Relaxed structures: In2AlP3

Films of In2AlP3 with (110) faces were cut to different thicknesses. Each has the bulk's composition, and bare surfaces. Indices refer to the conventional cell of the ordered crystal (Cmc21). On the hexagonal axes of the simpler crystal in which Al and In aren't told apart, (110) is of the type {21-30}. The in-plane lattice was held at the bulk's, and all atoms relaxed.

In2AlP3 (Cmc21), relaxed in HSE06:
{"group": "Cmc2_1", "cell": {"a": 4.061, "b": 21.162, "c": 6.652}, "sites": [["Al", "4a", 0, 0.2759, 0.4969], ["In", "4a", 0, 0.0584, 0.0025], ["In", "4a", 0, 0.3835, 0.9995], ["P", "4a", 0, 0.0556, 0.3824], ["P", "4a", 0, 0.2704, 0.8615], ["P", "4a", 0, 0.3814, 0.3822]]}

In2AlP3 (Cmc21), relaxed in PBEsol:
{"group": "Cmc2_1", "cell": {"a": 4.05, "b": 21.072, "c": 6.634}, "sites": [["Al", "4a", 0, 0.2758, 0.0023], ["In", "4a", 0, 0.0583, 0.4978], ["In", "4a", 0, 0.3834, 0.5006], ["P", "4a", 0, 0.0557, 0.1179], ["P", "4a", 0, 0.2701, 0.6383], ["P", "4a", 0, 0.3815, 0.1181]]}

In2AlP3 (Cmc21), relaxed in r2SCAN:
{"group": "Cmc2_1", "cell": {"a": 4.062, "b": 21.18, "c": 6.66}, "sites": [["Al", "4a", 0, 0.2759, 0.0029], ["In", "4a", 0, 0.0584, 0.4975], ["In", "4a", 0, 0.3835, 0.5003], ["P", "4a", 0, 0.0555, 0.1177], ["P", "4a", 0, 0.2703, 0.6388], ["P", "4a", 0, 0.3812, 0.1177]]}

In2AlP3 (Cmc21), relaxed in r2SCAN+rVV10:
{"group": "Cmc2_1", "cell": {"a": 4.049, "b": 21.115, "c": 6.642}, "sites": [["Al", "4a", 0, 0.2758, 0.4973], ["In", "4a", 0, 0.0583, 0.0025], ["In", "4a", 0, 0.3835, 0.9997], ["P", "4a", 0, 0.0555, 0.3822], ["P", "4a", 0, 0.2702, 0.8611], ["P", "4a", 0, 0.3812, 0.3822]]}

The (110) surface of In2AlP3 (Cmc21), 4.0 Å film, relaxed in HSE06:
12
Lattice="10.7775 0 0 0 6.6527 0 0 0 16.0493" pbc="T T F"
P 2.074 2.453 6.375
P 4.246 5.578 6.893
In 2.122 0.16 7.343
P 8.789 2.352 7.264
Al 3.796 3.406 7.576
In 0.181 3.514 7.591
Al 5.446 0.079 8.474
In 9.06 0.188 8.458
In 7.119 3.487 8.706
P 0.452 5.679 8.786
P 4.996 2.251 9.156
P 7.168 5.78 9.674

The (110) surface of In2AlP3 (Cmc21), 4.0 Å film, relaxed in PBEsol:
12
Lattice="10.7307 0 0 0 6.634 0 0 0 16.0493" pbc="T T F"
P 2.066 2.442 6.377
P 4.225 5.562 6.862
P 8.753 2.345 7.227
In 2.111 0.158 7.368
Al 3.781 3.4 7.594
In 0.185 3.508 7.605
In 9.017 0.191 8.444
Al 5.42 0.083 8.455
In 7.091 3.475 8.681
P 0.449 5.662 8.822
P 4.976 2.245 9.187
P 7.135 5.759 9.672

The (110) surface of In2AlP3 (Cmc21), 4.0 Å film, relaxed in r2SCAN:
12
Lattice="10.7817 0 0 0 6.66 0 0 0 16.0493" pbc="T T F"
P 2.076 2.457 6.372
P 4.249 5.581 6.9
In 2.122 0.161 7.34
P 8.793 2.357 7.261
Al 3.799 3.408 7.571
In 0.184 3.518 7.594
Al 5.446 0.078 8.478
In 9.062 0.188 8.456
In 7.123 3.491 8.709
P 0.452 5.687 8.788
P 4.997 2.251 9.149
P 7.17 5.787 9.678

The (110) surface of In2AlP3 (Cmc21), 4.0 Å film, relaxed in r2SCAN+rVV10:
12
Lattice="10.7489 0 0 0 6.643 0 0 0 16.0493" pbc="T T F"
P 2.067 2.451 6.365
P 4.244 5.568 6.89
In 2.118 0.16 7.34
P 8.761 2.351 7.252
Al 3.788 3.399 7.569
In 0.183 3.51 7.596
Al 5.429 0.078 8.48
In 9.034 0.188 8.453
In 7.099 3.481 8.71
P 0.456 5.672 8.797
P 4.973 2.246 9.159
P 7.15 5.772 9.685

The (110) surface of In2AlP3 (Cmc21), 8.0 Å film, relaxed in HSE06:
24
Lattice="10.7775 0 0 0 6.6527 0 0 0 20.0267" pbc="T T F"
P 2.02 2.57 6.22
In 2.28 0.23 7.002
P 4.433 5.639 6.98
P 8.745 2.573 7.405
Al 3.76 3.472 7.429
In 0.349 3.209 8.051
In 8.94 0.263 8.21
P 0.397 5.78 8.291
P 4.877 2.298 9.131
Al 4.966 6.498 9.104
In 7.287 3.243 9.367
P 7.193 5.806 9.625
P 1.281 2.48 10.401
In 1.186 6.569 10.66
Al 3.507 3.171 10.922
P 3.596 5.624 10.896
P 8.076 2.453 11.736
In 10.311 3.589 11.817
In 8.125 6.535 11.976
Al 4.714 0.146 12.598
P 10.506 5.899 12.621
P 4.04 2.313 13.047
In 6.194 3.556 13.024
P 6.453 5.896 13.807

The (110) surface of In2AlP3 (Cmc21), 8.0 Å film, relaxed in PBEsol:
24
Lattice="10.7307 0 0 0 6.634 0 0 0 20.0267" pbc="T T F"
P 1.994 2.567 6.223
In 2.278 0.241 7.038
P 4.43 5.63 6.97
P 8.7 2.573 7.397
Al 3.723 3.474 7.454
In 0.343 3.188 8.071
In 8.899 0.27 8.225
P 0.393 5.753 8.298
P 4.861 2.284 9.132
Al 4.934 6.476 9.106
In 7.262 3.225 9.375
P 7.156 5.781 9.627
P 1.281 2.464 10.4
In 1.175 6.542 10.652
Al 3.503 3.159 10.92
P 3.576 5.601 10.894
P 8.043 2.436 11.728
In 10.268 3.587 11.801
In 8.094 6.505 11.955
Al 4.714 0.157 12.573
P 10.467 5.89 12.63
In 6.159 3.558 12.989
P 4.007 2.313 13.057
P 6.442 5.884 13.804

The (110) surface of In2AlP3 (Cmc21), 8.0 Å film, relaxed in r2SCAN:
24
Lattice="10.7817 0 0 0 6.66 0 0 0 20.0267" pbc="T T F"
P 2.025 2.573 6.218
In 2.281 0.229 6.998
P 4.437 5.643 6.984
P 8.745 2.58 7.4
Al 3.77 3.472 7.42
In 0.348 3.212 8.05
In 8.938 0.265 8.203
P 0.392 5.785 8.285
P 4.879 2.299 9.127
Al 4.969 6.508 9.107
In 7.292 3.246 9.37
P 7.194 5.812 9.624
P 1.283 2.482 10.402
In 1.185 6.576 10.656
Al 3.508 3.178 10.92
P 3.598 5.629 10.9
P 8.084 2.455 11.742
In 10.321 3.595 11.823
In 8.128 6.542 11.977
Al 4.706 0.142 12.607
P 10.513 5.91 12.627
P 4.04 2.313 13.043
In 6.196 3.559 13.028
P 6.452 5.903 13.809

The (110) surface of In2AlP3 (Cmc21), 8.0 Å film, relaxed in r2SCAN+rVV10:
24
Lattice="10.7489 0 0 0 6.643 0 0 0 20.0267" pbc="T T F"
P 2.015 2.567 6.22
In 2.277 0.23 7.01
P 4.434 5.631 6.984
P 8.712 2.577 7.393
Al 3.761 3.464 7.422
In 0.344 3.2 8.053
In 8.91 0.269 8.208
P 0.391 5.768 8.291
P 4.865 2.291 9.13
Al 4.956 6.49 9.109
In 7.272 3.236 9.371
P 7.176 5.795 9.63
P 1.275 2.474 10.397
In 1.179 6.557 10.656
Al 3.495 3.168 10.918
P 3.586 5.613 10.897
P 8.06 2.446 11.736
In 10.29 3.59 11.819
In 8.107 6.522 11.974
Al 4.69 0.143 12.605
P 10.488 5.899 12.634
P 4.017 2.31 13.043
In 6.174 3.551 13.016
P 6.436 5.889 13.807

The (110) surface of In2AlP3 (Cmc21), 11.9 Å film, relaxed in HSE06:
36
Lattice="10.7775 0 0 0 6.6527 0 0 0 24.0042" pbc="T T F"
P 2.042 2.608 6.214
In 2.294 0.262 6.957
P 4.43 5.66 7.037
P 8.748 2.617 7.392
Al 3.757 3.491 7.469
In 0.355 3.228 8.051
In 8.947 0.302 8.16
P 0.397 5.802 8.215
P 4.888 2.332 9.184
Al 4.955 6.542 9.156
In 7.309 3.267 9.381
P 7.187 5.824 9.543
P 1.292 2.504 10.377
In 1.264 6.595 10.526
Al 3.49 3.23 10.923
P 3.62 5.656 10.954
P 8.082 2.495 11.706
In 8.024 6.607 11.833
In 10.459 3.281 12.172
P 10.401 5.821 12.299
P 4.086 2.329 13.05
Al 4.215 6.557 13.081
In 6.441 3.269 13.478
P 6.414 5.831 13.627
P 0.519 2.498 14.461
In 0.397 6.593 14.624
Al 2.75 3.215 14.848
P 2.818 5.658 14.821
P 7.309 2.475 15.789
In 9.536 3.629 15.844
In 7.35 6.555 15.953
Al 3.949 0.165 16.535
P 9.735 5.943 16.612
P 3.276 2.334 16.967
In 5.412 3.588 17.047
P 5.664 5.935 17.79

The (110) surface of In2AlP3 (Cmc21), 11.9 Å film, relaxed in PBEsol:
36
Lattice="10.7307 0 0 0 6.634 0 0 0 24.0042" pbc="T T F"
P 2.014 2.605 6.218
In 2.287 0.274 6.998
P 4.422 5.649 7.033
P 8.705 2.618 7.388
Al 3.717 3.492 7.497
In 0.351 3.21 8.073
In 8.914 0.314 8.189
P 0.395 5.776 8.235
P 4.871 2.322 9.189
Al 4.926 6.524 9.16
In 7.281 3.254 9.386
P 7.152 5.802 9.549
P 1.286 2.492 10.382
In 1.259 6.572 10.533
Al 3.48 3.22 10.925
P 3.606 5.635 10.957
P 8.047 2.484 11.702
In 7.989 6.584 11.83
In 10.414 3.267 12.174
P 10.356 5.801 12.303
P 4.066 2.318 13.048
Al 4.192 6.537 13.079
In 6.413 3.255 13.471
P 6.386 5.809 13.622
P 0.52 2.485 14.455
In 0.391 6.571 14.618
Al 2.746 3.207 14.844
P 2.801 5.639 14.815
P 7.277 2.459 15.77
In 9.489 3.631 15.815
In 7.322 6.527 15.931
Al 3.955 0.175 16.507
P 9.698 5.935 16.616
P 3.25 2.332 16.972
In 5.385 3.591 17.006
P 5.658 5.922 17.786

The (110) surface of In2AlP3 (Cmc21), 11.9 Å film, relaxed in r2SCAN:
36
Lattice="10.7817 0 0 0 6.66 0 0 0 24.0042" pbc="T T F"
P 2.045 2.611 6.21
In 2.294 0.261 6.952
P 4.431 5.663 7.039
P 8.749 2.623 7.385
Al 3.765 3.492 7.458
In 0.355 3.231 8.05
In 8.946 0.305 8.155
P 0.392 5.807 8.21
P 4.887 2.333 9.179
Al 4.957 6.551 9.157
In 7.31 3.271 9.378
P 7.186 5.83 9.541
P 1.294 2.508 10.378
In 1.264 6.603 10.524
Al 3.494 3.236 10.922
P 3.623 5.66 10.956
P 8.085 2.498 11.705
In 8.027 6.615 11.832
In 10.463 3.285 12.172
P 10.405 5.828 12.299
P 4.085 2.33 13.048
Al 4.215 6.566 13.082
In 6.444 3.273 13.48
P 6.414 5.838 13.626
P 0.522 2.5 14.463
In 0.398 6.601 14.626
Al 2.752 3.221 14.848
P 2.821 5.663 14.826
P 7.317 2.477 15.794
In 9.544 3.635 15.849
In 7.354 6.561 15.955
Al 3.944 0.162 16.546
P 9.741 5.953 16.619
P 3.277 2.333 16.965
In 5.415 3.591 17.053
P 5.664 5.941 17.794

The (110) surface of In2AlP3 (Cmc21), 11.9 Å film, relaxed in r2SCAN+rVV10:
36
Lattice="10.7489 0 0 0 6.643 0 0 0 24.0042" pbc="T T F"
P 2.034 2.606 6.218
In 2.289 0.262 6.969
P 4.429 5.653 7.043
P 8.717 2.62 7.384
Al 3.756 3.485 7.465
In 0.351 3.22 8.06
In 8.919 0.308 8.166
P 0.391 5.79 8.224
P 4.874 2.326 9.185
Al 4.944 6.534 9.162
In 7.29 3.261 9.383
P 7.167 5.813 9.551
P 1.289 2.5 10.38
In 1.261 6.585 10.531
Al 3.483 3.227 10.924
P 3.614 5.644 10.958
P 8.06 2.489 11.703
In 8.004 6.596 11.834
In 10.43 3.275 12.17
P 10.374 5.811 12.302
P 4.071 2.323 13.046
Al 4.202 6.548 13.08
In 6.425 3.263 13.474
P 6.396 5.821 13.624
P 0.518 2.492 14.453
In 0.395 6.583 14.621
Al 2.741 3.213 14.842
P 2.811 5.647 14.819
P 7.294 2.469 15.78
In 9.515 3.63 15.838
In 7.334 6.542 15.944
Al 3.929 0.163 16.54
P 9.717 5.942 16.62
P 3.256 2.332 16.962
In 5.396 3.583 17.035
P 5.651 5.928 17.786
